Relaxed structures: In2SbCl

Hydrostatic pressure was applied to In2SbCl. The atoms and the lattice relaxed at each pressure.

In2SbCl (R-3m), unstable to distortion according to a learned potential, relaxed in PBEsol (VASP):
{"group": "R-3m", "cell": {"a": 4.421, "c": 20.191}, "sites": [["Cl", "3b", 0, 0, 0.5], ["In", "6c", 0, 0, 0.258], ["Sb", "3a", 0, 0, 0]]}

In2SbCl (R-3m), at 2 GPa, relaxed in PBEsol (VASP):
{"group": "R-3m", "cell": {"a": 4.373, "c": 19.481}, "sites": [["Cl", "3b", 0, 0, 0.5], ["In", "6c", 0, 0, 0.2559], ["Sb", "3a", 0, 0, 0]]}
